Relaxed structures from a DFT study of interstitial Mo in BeO (P63mc)

They can include metastable forms and reference structures, such as a clean host or a free molecule. Learned potentials proposed many of the starting structures, and made any amorphous part.

A periodic cell (Be112MoO112, charge +4, net moment 2 μB), relaxed in r2SCAN with forces of up to 0.13 eV/Å left:
225
Lattice="-1.3454 11.6517 -4.3705 -9.4179 6.991 4.3705 9.4179 -2.3303 8.741" pbc="T T T"
O -1.343 8.547 -2.718
O -2.699 10.864 -2.723
O -0.045 10.905 -2.716
O -4.026 13.17 -2.749
Be -1.397 10.092 -2.173
Be -2.669 12.393 -2.192
Be -0.093 7.722 -2.148
O -6.971 14.628 -0.605
O 0.005 3.107 -0.539
O -1.335 5.448 -0.547
O -2.687 7.777 -0.541
O 0.007 7.772 -0.539
O -4.037 10.101 -0.534
O -1.335 10.089 -0.531
O 1.333 10.109 -0.492
O -2.651 12.375 -0.535
O -5.38 12.464 -0.534
Be -8.271 15.526 -0.084
Be -0.008 1.562 -0.005
Be -1.313 3.902 -0.037
Be -2.662 6.238 -0.036
Be 0.006 6.213 0.011
Be -4.037 8.548 -0.011
Be -1.348 8.549 0.009
Be -5.384 10.837 0.001
Be -2.678 10.836 0.01
Be -6.792 13.04 0.026
Be -3.963 13.043 0.04
Be 1.328 8.538 0.051
Be -0.033 10.896 0.055
Be -6.768 16.341 1.406
O -1.305 3.902 1.621
O -5.406 6.246 1.628
O -2.663 6.245 1.623
O -6.739 8.56 1.643
O -4.032 8.553 1.648
O -1.333 8.558 1.65
O -8.085 10.867 1.65
O -5.38 10.874 1.647
O -9.415 13.215 1.649
O -8.034 15.57 1.647
O -0.005 1.566 1.655
O 1.36 3.892 1.651
O 0.005 6.222 1.656
O 2.69 6.213 1.667
O 1.345 8.548 1.662
O 4.034 8.547 1.656
O -2.688 10.877 1.656
O -0.003 10.886 1.667
O 2.689 10.883 1.667
O -6.737 13.16 1.65
O -4.04 13.21 1.651
O -1.346 13.211 1.653
O -5.466 15.589 1.684
O -4.024 3.882 1.845
Be -2.529 3.019 2.005
Be -4.03 5.604 2.008
Be -5.398 7.834 2.149
Be 1.326 0.825 2.201
Be 0.048 3.116 2.18
Be 2.701 3.133 2.195
Be 1.352 5.443 2.199
Be 4.038 5.441 2.202
Be -1.322 5.456 2.163
Be -2.671 7.818 2.174
Be 0.003 7.775 2.198
Be 2.691 7.767 2.205
Be -6.737 10.103 2.184
Be -4.029 10.106 2.188
Be -1.341 10.107 2.2
Be 1.339 10.1 2.2
Be 4.038 10.095 2.193
Be -8.115 12.378 2.205
Be -5.366 12.384 2.212
Be -2.663 12.411 2.205
Be 0.002 12.435 2.194
Be -3.928 14.7 2.248
Be -6.773 14.532 2.345
Be -8.291 17.218 2.357
O 1.358 0.775 3.843
O 4.04 0.774 3.84
O -2.403 2.946 3.773
O 0.069 3.108 3.837
O 2.712 3.108 3.841
O 5.382 3.105 3.844
O -1.374 5.425 3.838
O 1.344 5.441 3.843
O 4.031 5.438 3.843
O -4.04 5.722 3.766
O -8.07 7.772 3.841
O -2.667 7.829 3.836
O -0.004 7.77 3.842
O 2.689 7.77 3.842
O 5.378 7.769 3.838
O -5.405 7.853 3.823
O -6.734 10.122 3.834
O -4.034 10.122 3.837
O -1.34 10.121 3.84
O 1.34 10.099 3.836
O 4.035 10.091 3.83
O -8.075 12.432 3.84
O -5.386 12.434 3.84
O -2.695 12.439 3.836
O -0.006 12.439 3.836
O -4.042 14.764 3.833
Mo -3.988 3.863 3.941
O -6.695 5.424 3.852
O -6.734 14.744 3.872
Be -5.467 6.398 4.289
Be 2.688 10.841 4.339
Be 5.383 10.84 4.335
Be 4.035 -0.752 4.422
Be 0.029 1.546 4.38
Be 2.693 1.568 4.387
Be 5.39 1.568 4.387
Be -1.163 3.91 4.414
Be 1.397 3.893 4.38
Be 4.046 3.893 4.378
Be -8.13 6.25 4.369
Be 0.037 6.236 4.379
Be 2.696 6.219 4.376
Be 5.364 6.217 4.373
Be -2.577 6.36 4.401
Be 1.349 8.542 4.372
Be 4.033 8.533 4.371
Be 6.711 8.542 4.366
Be -6.758 8.602 4.371
Be -4.023 8.603 4.371
Be -1.318 8.593 4.378
Be -8.072 10.88 4.374
Be -5.38 10.881 4.381
Be -2.687 10.89 4.379
Be 0 10.885 4.367
Be -6.728 13.167 4.426
Be -4.038 13.195 4.392
Be -1.356 13.214 4.371
Be -5.369 15.528 4.414
O 6.732 -0.77 6.043
O 2.696 1.556 6.03
O 5.382 1.556 6.043
O -1.349 3.89 6.023
O 1.351 3.888 6.026
O 4.042 3.887 6.031
O 6.725 3.887 6.028
O -5.388 6.17 6.019
O 0.004 6.213 6.019
O 2.69 6.217 6.024
O 5.378 6.217 6.023
O -2.653 6.25 6.025
O -6.726 8.546 6.028
O -4.039 8.544 6.025
O 1.338 8.535 6.019
O 4.031 8.543 6.027
O -1.34 8.56 6.028
O 2.681 10.843 5.996
O -5.377 10.879 6.026
O -2.694 10.881 6.026
O -0.003 10.879 6.023
O -4.045 13.21 6.023
O -1.366 13.212 6.016
O 1.31 13.219 5.999
O -2.696 15.537 6.024
Be 2.553 12.347 6.379
Be 5.379 3.121 6.542
Be 8.059 3.1 6.547
Be 4.033 5.447 6.549
Be 1.314 10.062 6.542
Be 4.035 10.072 6.53
Be -0.063 12.419 6.521
Be 4.03 0.782 6.555
Be 6.734 0.778 6.553
Be 0.037 3.1 6.574
Be 2.696 3.116 6.55
Be -1.294 5.449 6.586
Be 1.359 5.442 6.559
Be 6.704 5.44 6.553
Be -2.666 7.834 6.584
Be 0.001 7.768 6.561
Be 2.685 7.762 6.552
Be 5.369 7.761 6.552
Be -5.383 7.879 6.601
Be -4.033 10.125 6.567
Be -1.354 10.109 6.56
Be -2.71 12.433 6.559
Be -4.038 14.757 6.567
Be -1.36 14.761 6.55
Be -3.86 5.598 6.72
O 8.079 -1.557 8.205
O 4.04 0.784 8.241
O 6.727 0.782 8.237
O -0.004 3.115 8.208
O 2.684 3.117 8.202
O 5.383 3.108 8.238
O -1.349 5.438 8.214
O 1.343 5.439 8.207
O 4.035 5.447 8.202
O -4.025 5.454 8.247
O -2.693 7.77 8.22
O -0.014 7.753 8.209
O 2.688 7.773 8.207
O -1.36 10.093 8.212
O 1.308 10.054 8.204
O -2.715 12.431 8.21
O -0.082 12.415 8.192
O -1.345 14.76 8.209
Be 5.385 1.557 8.594
Be 2.66 1.575 8.703
Be 1.337 3.897 8.736
Be 4.01 3.91 8.698
Be 0.005 6.211 8.748
Be 2.683 6.219 8.73
Be -1.344 8.546 8.747
Be 1.321 8.502 8.74
Be -0.038 10.844 8.736
Be -2.702 10.879 8.742
Be -1.411 13.209 8.739
Be -1.336 3.891 8.762
Be -2.654 6.237 8.796
O 1.341 3.888 10.399
O -0.004 6.21 10.394
O -1.349 8.544 10.399
Be 2.668 3.125 10.867
Be -1.338 5.432 10.932
Be 1.338 5.449 10.918
Be -0.005 7.755 10.924

A periodic cell (Be112MoO112, charge +2, net moment 2 μB), relaxed in r2SCAN with forces of up to 0.27 eV/Å left:
225
Lattice="-1.3454 11.6517 -4.3705 -9.4179 6.991 4.3705 9.4179 -2.3303 8.741" pbc="T T T"
Mo -1.352 11.658 -3.751
O -1.344 8.568 -2.722
O -4.019 13.198 -2.715
O -2.69 10.895 -2.429
O 0.003 10.892 -2.424
Be -1.343 10.025 -1.982
Be -2.776 12.469 -1.946
O -0.001 3.195 -0.626
O -1.347 5.444 -0.544
O -2.688 7.767 -0.532
O -0.003 7.765 -0.531
O -4.059 10.085 -0.491
O 1.366 10.08 -0.489
O -5.379 12.43 -0.53
O -6.721 14.752 -0.544
O -1.345 10.065 -0.394
O -2.722 12.444 -0.373
Be -1.358 3.907 0.003
Be -2.683 6.218 -0.004
Be 0.002 6.216 0.001
Be -4.025 8.543 0.009
Be 1.341 8.535 0.015
Be -5.379 10.881 0.01
Be 2.684 10.875 0.009
Be -6.725 13.205 -0.006
Be -8.064 15.518 -0.005
Be -1.344 8.514 0.06
Be -2.709 10.857 0.069
Be 0.018 10.855 0.072
Be -4.065 13.222 0.066
Be -1.344 13.227 0.075
O -4.021 3.877 1.647
O -1.333 3.873 1.648
O -5.33 6.218 1.612
O -2.673 6.207 1.649
O -6.674 8.576 1.583
O 3.987 8.551 1.614
O -8.053 10.904 1.612
O -9.419 13.219 1.64
O -6.73 13.215 1.642
O -5.388 15.539 1.646
O -8.078 15.55 1.637
O 1.334 3.871 1.65
O 0.003 6.204 1.654
O 2.682 6.207 1.652
O -4.021 8.538 1.659
O -1.343 8.521 1.69
O 1.331 8.535 1.663
O -5.379 10.885 1.658
O -2.698 10.866 1.699
O 0.004 10.864 1.701
O 2.683 10.879 1.657
O -4.06 13.218 1.692
O -1.346 13.218 1.712
O 0 1.533 1.973
Be -2.678 3.11 2.194
Be 0 3.115 2.235
Be 2.679 3.102 2.196
Be -3.989 5.431 2.182
Be -1.334 5.434 2.191
Be 1.338 5.43 2.191
Be 4.007 5.402 2.182
Be -5.343 7.774 2.171
Be -2.682 7.758 2.203
Be -0.003 7.753 2.205
Be 2.648 7.758 2.187
Be -6.708 10.128 2.171
Be -4.036 10.094 2.201
Be -1.347 10.085 2.211
Be 1.342 10.09 2.202
Be 4.001 10.106 2.169
Be -5.396 12.433 2.195
Be -2.703 12.423 2.196
Be 0.01 12.422 2.195
Be -8.065 12.46 2.178
Be -9.413 14.768 2.189
Be -6.735 14.763 2.176
Be -4.054 14.764 2.188
Be -8.062 17.086 2.223
Be 1.43 0.813 2.425
Be 6.584 8.495 3.436
O -7.989 7.786 3.612
Be -9.423 8.682 3.639
O -6.654 5.397 3.729
O 5.312 7.728 3.729
O 4.036 0.778 3.841
O -2.688 3.107 3.848
O 5.379 3.11 3.829
O -4.027 5.437 3.83
O -1.343 5.435 3.846
O 1.348 5.433 3.845
O 4.034 5.429 3.831
O -5.381 7.765 3.825
O -2.693 7.762 3.847
O 2.686 7.765 3.835
O -6.737 10.091 3.826
O -4.05 10.09 3.846
O 1.352 10.091 3.846
O 4.038 10.095 3.823
O -8.072 12.433 3.829
O -5.399 12.419 3.837
O -2.701 12.416 3.836
O 0.011 12.418 3.834
O -6.738 14.752 3.824
O -4.049 14.758 3.846
O 0 3.133 3.898
O 2.688 3.104 3.85
O 0.001 7.759 3.852
O -1.347 10.091 3.854
O 1.378 0.79 3.999
Be -4.051 13.175 4.34
Be -1.346 13.153 4.324
Be 1.361 13.175 4.339
Be -5.418 15.545 4.335
Be 2.721 1.568 4.437
Be 5.377 1.562 4.359
Be -4.033 3.885 4.366
Be -1.347 3.891 4.391
Be 1.349 3.889 4.392
Be 4.035 3.882 4.367
Be -5.359 6.218 4.366
Be -2.684 6.213 4.369
Be 0.002 6.21 4.371
Be 2.689 6.211 4.364
Be 5.377 6.198 4.363
Be -4.029 8.541 4.371
Be -1.345 8.539 4.372
Be 1.342 8.539 4.37
Be 4.016 8.547 4.366
Be -6.684 8.56 4.374
Be -8.06 10.895 4.375
Be -5.387 10.871 4.372
Be -2.698 10.856 4.368
Be 0.003 10.858 4.368
Be 2.688 10.868 4.367
Be 5.338 10.895 4.372
Be -6.735 13.206 4.369
O 6.677 -0.744 5.951
O 5.381 1.566 6.012
O 4.043 3.891 6.018
O 6.727 3.905 6.007
O -5.393 6.211 6.006
O -2.691 6.211 6.022
O 0.002 6.209 6.034
O 2.695 6.215 6.019
O 5.389 6.233 6.004
O -6.745 8.532 6.027
O -4.049 8.535 6.016
O -1.346 8.54 6.02
O 1.349 8.54 6.016
O 4.05 8.54 6.007
O -5.4 10.856 6.021
O -2.702 10.859 6.018
O 0.006 10.86 6.017
O 2.708 10.859 6.015
O -1.346 13.147 5.966
O -4.059 13.161 5.987
O 1.37 13.161 5.986
O 2.713 1.566 6.064
O -1.352 3.888 6.051
O 1.352 3.888 6.053
O -2.728 15.516 6.053
Be -1.347 14.653 6.325
Be -4.216 14.657 6.44
Be 6.709 0.808 6.534
Be 5.388 3.117 6.542
Be 8.063 3.143 6.546
Be -4.046 5.438 6.536
Be -1.351 5.443 6.541
Be 1.355 5.444 6.54
Be 4.049 5.443 6.535
Be -2.696 7.772 6.535
Be 0.001 7.775 6.535
Be 2.697 7.773 6.536
Be -1.348 10.091 6.541
Be 1.353 10.09 6.543
Be -2.707 12.389 6.537
Be 0.015 12.389 6.537
Be 4.048 0.777 6.562
Be 0 3.112 6.56
Be 2.71 3.113 6.557
Be 6.723 5.449 6.557
Be -5.381 7.758 6.559
Be 5.376 7.768 6.59
Be -4.047 10.084 6.551
Be 4.04 10.085 6.56
Be 2.723 12.393 6.55
O 7.987 -1.529 7.98
O -1.344 14.707 8.002
O 4.056 0.769 8.204
O 6.734 0.775 8.193
O 0.001 3.113 8.249
O 2.705 3.107 8.216
O 5.396 3.104 8.191
O -4.048 5.44 8.182
O -1.348 5.44 8.228
O 1.352 5.44 8.228
O 4.053 5.436 8.181
O -2.697 7.782 8.18
O -0.001 7.78 8.195
O 2.697 7.781 8.181
O -1.346 10.111 8.19
O 1.346 10.108 8.19
O -2.688 12.436 8.189
O 0.001 12.436 8.19
Be 5.388 1.559 8.736
Be -1.374 3.875 8.667
Be 1.375 3.875 8.668
Be 4.073 3.892 8.704
Be -2.735 6.243 8.681
Be 0.002 6.246 8.663
Be 2.74 6.242 8.684
Be -1.363 8.567 8.701
Be 1.363 8.565 8.701
Be -2.695 10.874 8.728
Be 0.003 10.874 8.729
Be -1.343 13.169 8.742
O 1.384 3.864 10.427
O 0.001 6.256 10.389
O -1.366 8.577 10.352
Be -1.423 5.515 10.698
Be 1.424 5.517 10.701
Be 2.875 3.003 10.811
Be 0 7.926 10.821
Be 1.489 3.828 12.169

A periodic cell (Be112MoO112), relaxed in r2SCAN with forces of up to 0.16 eV/Å left:
225
Lattice="-1.3454 11.6517 -4.3705 -9.4179 6.991 4.3705 9.4179 -2.3303 8.741" pbc="T T T"
Mo -1.356 11.648 -3.75
O -1.374 8.551 -2.721
O -4.046 13.184 -2.72
Be -1.564 10.07 -2.155
Be -2.825 12.259 -2.155
O 0.063 3.268 -0.565
O -1.363 10.107 -0.553
O -2.693 12.413 -0.553
O -1.339 5.466 -0.537
O -2.7 7.776 -0.541
O 0.002 7.801 -0.548
O -4.075 10.08 -0.527
O 1.383 10.105 -0.523
O -5.381 12.424 -0.543
O -6.704 14.757 -0.541
Be -1.338 3.913 0.003
Be -2.685 6.226 -0.006
Be 0.007 6.256 -0.01
Be -4.047 8.538 0.005
Be -1.347 8.553 -0.011
Be 1.354 8.564 -0.004
Be -5.396 10.876 0.004
Be -2.708 10.868 0.003
Be 0.014 10.885 -0.03
Be -6.72 13.211 -0.012
Be -4.031 13.206 -0.013
Be -8.049 15.534 -0.002
Be 0.435 1.972 0.111
O -4.012 3.879 1.648
O -1.311 3.9 1.648
O -5.356 6.222 1.648
O -2.671 6.227 1.641
O 0.009 6.248 1.642
O 2.716 6.269 1.641
O -4.021 8.553 1.649
O -1.344 8.559 1.637
O 1.335 8.565 1.642
O 4.009 8.57 1.619
O -8.056 10.9 1.647
O -5.37 10.892 1.647
O -2.688 10.881 1.638
O -0.005 10.881 1.631
O -9.414 13.235 1.646
O -6.711 13.224 1.634
O -4.023 13.209 1.632
O -1.341 13.211 1.632
O -5.35 15.539 1.635
O -8.047 15.564 1.643
O -8.968 18.077 1.648
O 0.41 1.841 1.652
O 1.432 4.022 1.652
O -6.703 8.563 1.656
O 2.686 10.888 1.653
Be -2.656 3.092 2.176
Be 0.085 3.234 2.225
Be 2.759 3.184 2.197
Be -4.001 5.435 2.17
Be -1.326 5.456 2.178
Be 1.376 5.516 2.193
Be 4.042 5.458 2.18
Be -5.352 7.776 2.181
Be -2.675 7.778 2.179
Be -0.003 7.791 2.18
Be 2.673 7.799 2.18
Be -6.708 10.127 2.181
Be -4.026 10.109 2.18
Be -1.341 10.109 2.175
Be 1.336 10.114 2.179
Be 4.021 10.109 2.186
Be -5.369 12.447 2.172
Be -2.68 12.436 2.169
Be 0.002 12.431 2.173
Be -8.061 12.467 2.167
Be -9.418 14.802 2.172
Be -6.706 14.775 2.169
Be -4.018 14.76 2.17
Be -7.92 17.105 2.221
Be 1.555 0.896 2.275
O 6.415 9.882 3.729
O 4.068 0.777 3.847
O -2.663 3.099 3.826
O 2.69 3.108 3.848
O 5.379 3.087 3.841
O -6.561 5.417 3.801
O -3.95 5.43 3.818
O -1.314 5.442 3.828
O 3.976 5.381 3.832
O 1.337 5.45 3.843
O 5.108 7.618 3.753
O -5.287 7.781 3.838
O -2.652 7.776 3.829
O -0.016 7.777 3.831
O 2.601 7.764 3.831
O -7.847 7.901 3.848
O -4.009 10.117 3.83
O -1.34 10.11 3.827
O 1.316 10.11 3.834
O 3.946 10.091 3.837
O -6.672 10.179 3.838
O -2.68 12.436 3.814
O 0.004 12.436 3.825
O -8.043 12.515 3.817
O -5.364 12.466 3.818
O -6.714 14.794 3.815
O -4.034 14.766 3.81
O 1.388 0.798 3.87
O 0.017 3.136 3.853
Be 6.36 8.339 4.149
Be 0.016 1.562 4.341
Be -4.017 13.218 4.346
Be -5.374 15.559 4.35
Be 4.063 -0.767 4.383
Be 5.403 1.548 4.383
Be 2.724 1.564 4.399
Be -4.001 3.878 4.357
Be -1.327 3.892 4.372
Be 1.358 3.898 4.388
Be 4.026 3.856 4.38
Be 5.299 6.121 4.359
Be -5.211 6.218 4.378
Be -2.629 6.222 4.366
Be 0.01 6.227 4.375
Be 2.662 6.21 4.375
Be 3.908 8.531 4.36
Be -3.962 8.567 4.373
Be -1.33 8.561 4.372
Be 1.302 8.558 4.372
Be -6.529 8.661 4.415
Be 5.335 10.829 4.362
Be -5.327 10.934 4.37
Be -2.67 10.891 4.365
Be -0.007 10.892 4.369
Be 2.655 10.883 4.371
Be -7.987 11.028 4.379
Be -1.34 13.208 4.359
Be -6.697 13.264 4.36
Be -7.497 6.386 4.478
O 6.709 -0.761 6.002
O 2.701 1.557 6.037
O 5.393 1.551 6.034
O -1.328 3.891 6.021
O 1.353 3.888 6.035
O 4.026 3.855 6.034
O 6.725 3.873 6.026
O 5.315 6.141 6.016
O -5.219 6.225 6.018
O -2.624 6.224 6.016
O 0.018 6.222 6.03
O 2.671 6.205 6.032
O 6.441 8.383 5.976
O 3.938 8.53 6.017
O -3.953 8.566 6.019
O -1.32 8.558 6.024
O 1.316 8.556 6.029
O -6.524 8.66 6.041
O -5.323 10.924 6.015
O -2.668 10.882 6.013
O 0.002 10.893 6.024
O 2.677 10.884 6.024
O -4.032 13.198 5.987
O -1.346 13.191 5.993
O 1.353 13.21 6.019
O -2.734 15.519 5.955
Be 6.698 5.42 6.548
Be 4.004 10.089 6.548
Be -2.692 12.425 6.55
Be -4.105 14.733 6.479
Be -1.411 14.739 6.545
Be 4.044 0.779 6.566
Be 6.74 0.772 6.56
Be 0.011 3.107 6.553
Be 2.687 3.1 6.575
Be 5.384 3.096 6.563
Be 8.08 3.123 6.554
Be -3.946 5.439 6.558
Be -1.31 5.443 6.563
Be 1.341 5.434 6.576
Be 3.999 5.395 6.565
Be 5.212 7.673 6.564
Be -5.273 7.79 6.567
Be -2.643 7.778 6.561
Be 0 7.773 6.569
Be 2.634 7.763 6.563
Be -4.001 10.113 6.558
Be -1.332 10.111 6.557
Be 1.334 10.112 6.557
Be -0.005 12.448 6.554
Be 2.703 12.433 6.551
O -1.695 14.604 8.098
O 4.04 0.785 8.213
O 6.753 0.761 8.213
O 0.011 3.111 8.204
O 2.689 3.112 8.228
O 5.391 3.104 8.212
O -4.007 5.448 8.201
O -1.327 5.447 8.211
O 1.345 5.437 8.237
O 4.026 5.427 8.214
O -2.669 7.774 8.209
O 0.005 7.768 8.226
O 2.676 7.769 8.213
O -1.337 10.103 8.209
O 1.342 10.113 8.207
O -2.75 12.363 8.204
O -0.007 12.465 8.207
Be 5.398 1.545 8.742
Be 2.693 1.556 8.741
Be -1.347 3.885 8.715
Be 4.044 3.88 8.746
Be -2.676 6.224 8.742
Be -1.335 8.553 8.747
Be 1.345 8.558 8.744
Be -2.701 10.85 8.743
Be -0.003 10.9 8.738
Be -1.414 13.194 8.73
Be 1.342 3.884 8.769
Be 0.004 6.216 8.772
Be 2.692 6.218 8.752
O 1.338 3.886 10.447
O -0.002 6.215 10.45
O -1.337 8.558 10.395
Be 2.717 3.106 10.906
Be -1.398 5.401 10.918
Be 1.37 5.454 10.934
Be 0.011 7.799 10.91

A periodic cell (Be112MoO112, charge -2), relaxed in r2SCAN with forces of up to 0.23 eV/Å left:
225
Lattice="-1.3454 11.6517 -4.3705 -9.4179 6.991 4.3705 9.4179 -2.3303 8.741" pbc="T T T"
Mo -1.6 10.719 -2.921
O -1.277 8.403 -2.708
O -4.172 13.421 -2.714
Be -2.902 12.492 -2.12
Be -1.545 9.469 -1.457
O -0.011 3.101 -0.54
O -1.339 5.434 -0.529
O 0.03 7.715 -0.494
O -2.651 7.772 -0.51
O -4.054 10.095 -0.517
O 1.375 10.083 -0.533
Be -2.528 10.916 -0.544
O -5.395 12.436 -0.538
O -2.753 12.538 -0.478
O -6.705 14.751 -0.53
Be -0.037 1.497 -0.042
Be -1.355 3.877 0.002
Be -2.687 6.207 0.006
Be 0.025 6.174 0.016
Be 1.356 8.536 0.017
Be -4.021 8.583 0.026
O -1.24 9.897 -0.04
Be -5.365 10.878 -0.031
Be -6.724 13.194 -0.007
Be -4.078 13.228 0.038
Be -1.36 13.194 0.01
Be -8.043 15.527 -0.021
Be 0.035 10.841 0.074
Be -1.289 8.378 0.277
O -8.969 17.977 1.445
O -0.052 1.476 1.598
O -4.081 3.962 1.65
O -5.362 6.252 1.625
O -6.709 8.56 1.633
O 4.007 8.554 1.625
O -8.034 15.514 1.649
O -1.346 3.897 1.655
O 1.331 3.856 1.652
O -2.684 6.21 1.66
O 0.016 6.189 1.67
O 2.682 6.203 1.65
O -4.02 8.544 1.676
O 1.329 8.542 1.666
O -8.074 10.861 1.657
O -5.381 10.876 1.654
O 0.048 10.897 1.732
O 2.686 10.881 1.653
O -9.395 13.164 1.662
O -6.723 13.191 1.657
O -4.055 13.216 1.681
O -1.339 13.205 1.663
O -5.367 15.532 1.665
O -1.338 8.434 1.836
O -2.688 10.885 1.81
Be 1.378 0.696 2.211
Be -0.021 3.063 2.174
Be 2.692 3.106 2.194
Be -2.745 3.203 2.208
Be -1.335 5.433 2.198
Be 1.347 5.409 2.195
Be 4.033 5.44 2.193
Be -4.043 5.472 2.189
Be -5.375 7.789 2.187
Be 2.673 7.764 2.189
Be -6.712 10.1 2.179
Be -4.002 10.126 2.185
Be -1.365 10.108 2.181
Be 1.35 10.1 2.224
Be 4.022 10.106 2.186
Be -8.057 12.401 2.189
Be -5.376 12.413 2.188
Be -2.695 12.398 2.189
Be 0.003 12.433 2.207
Be -9.35 14.704 2.188
Be -6.706 14.741 2.185
Be -4.031 14.75 2.198
Be -7.963 17.079 2.168
Be -2.713 7.743 2.26
Be 0.025 7.727 2.27
O 5.207 7.74 3.736
O 4.035 0.774 3.842
O 0 3.095 3.828
O 2.687 3.102 3.845
O 5.379 3.116 3.84
O -6.559 5.405 3.755
O -1.333 5.433 3.848
O 1.338 5.415 3.842
O 4.023 5.427 3.834
O -3.99 5.45 3.84
O 2.611 7.747 3.81
O -8.048 7.801 3.766
O -5.376 7.773 3.846
O -6.724 10.102 3.836
O 3.998 10.135 3.82
O -8.062 12.402 3.844
O -5.383 12.423 3.842
O -0.001 12.439 3.848
O -6.722 14.744 3.838
O -4.037 14.763 3.845
O 1.353 0.75 3.869
O -2.704 3.148 3.861
O -0.007 7.743 3.889
O -2.713 7.757 3.89
O -4.052 10.093 3.874
O -1.337 10.088 3.881
O 1.338 10.093 3.866
O -2.693 12.447 3.862
Be -7.853 6.222 4.219
Be 6.28 8.7 4.347
Be 4.044 -0.78 4.376
Be 2.686 1.547 4.379
Be 5.372 1.561 4.37
Be -4.032 3.899 4.382
Be -1.346 3.875 4.376
Be 1.34 3.869 4.37
Be 4.03 3.892 4.374
Be -5.313 6.218 4.38
Be -2.669 6.209 4.396
Be 0.003 6.199 4.394
Be 2.68 6.215 4.37
Be 5.385 6.252 4.364
Be -1.357 8.545 4.391
Be 1.316 8.539 4.412
Be -6.729 8.553 4.379
Be -4.048 8.556 4.396
Be 3.906 8.567 4.421
Be -8.076 10.846 4.37
Be -5.383 10.872 4.38
Be -2.692 10.877 4.357
Be -0.011 10.876 4.385
Be 2.666 10.894 4.391
Be -6.722 13.191 4.375
Be -4.035 13.201 4.367
Be -1.349 13.206 4.37
Be -5.386 15.537 4.369
Be -2.688 15.53 4.38
O 5.851 8.957 5.799
O 6.705 -0.762 5.995
O 2.692 1.563 6.026
O 5.368 1.561 6.017
O -1.341 3.875 6.028
O 1.337 3.876 6.02
O 4.024 3.886 6.021
O 6.725 3.857 6.016
O -5.253 6.215 6.03
O -2.654 6.208 6.041
O -0.011 6.199 6.036
O 2.657 6.207 6.016
O 5.357 6.159 6.003
O -1.384 8.545 6.041
O 1.214 8.546 6.045
O -6.707 8.588 6.033
O -4.038 8.557 6.043
O 3.643 8.662 5.954
O -5.389 10.886 6.032
O -2.703 10.882 6.029
O -0.027 10.885 6.032
O 2.613 10.949 6.026
O -4.048 13.199 6.005
O -1.348 13.198 5.993
O 1.329 13.228 6.003
O -2.69 15.531 6.022
Be 2.69 3.11 6.549
Be 5.368 3.111 6.546
Be 6.71 5.399 6.509
Be 3.962 10.101 6.52
Be -2.69 12.441 6.543
Be -4.073 14.751 6.519
Be -1.284 14.762 6.524
Be 4.027 0.781 6.557
Be 6.713 0.785 6.552
Be -0.002 3.094 6.559
Be 8.078 3.095 6.558
Be -3.985 5.432 6.57
Be -1.334 5.422 6.57
Be 1.339 5.433 6.553
Be 4.017 5.463 6.552
Be 5.769 7.64 6.626
Be -5.375 7.77 6.556
Be -2.704 7.771 6.565
Be -0.055 7.765 6.571
Be 2.59 7.783 6.565
Be -4.042 10.111 6.559
Be -1.362 10.106 6.556
Be 1.315 10.104 6.556
Be -0.005 12.438 6.557
Be 2.671 12.459 6.556
O -1.005 14.674 8.04
O 7.982 -1.464 8.113
O 4.026 0.798 8.201
O 6.697 0.832 8.19
O 0.004 3.115 8.205
O 2.7 3.119 8.191
O 5.382 3.135 8.194
O -4.025 5.434 8.21
O -1.345 5.432 8.214
O 1.344 5.449 8.194
O 4.044 5.455 8.203
O -2.704 7.771 8.212
O -0.024 7.766 8.218
O 2.663 7.766 8.218
O -1.35 10.099 8.213
O 1.343 10.085 8.213
O -2.68 12.449 8.192
O 0.041 12.387 8.206
Be 2.683 1.565 8.736
Be 5.36 1.589 8.742
Be 1.359 3.9 8.714
Be 4.042 3.915 8.726
Be -2.695 6.217 8.74
Be -0.003 6.218 8.735
Be 2.699 6.232 8.73
Be -1.357 8.547 8.745
Be 1.34 8.538 8.745
Be -2.688 10.891 8.729
Be 0.011 10.864 8.741
Be -1.315 13.253 8.69
Be 6.664 -0.706 8.762
O 1.39 3.919 10.325
O -0.001 6.218 10.37
O -1.353 8.541 10.392
Be 2.727 3.117 10.879
Be -1.365 5.45 10.892
Be 1.36 5.456 10.887
Be -0.005 7.76 10.925
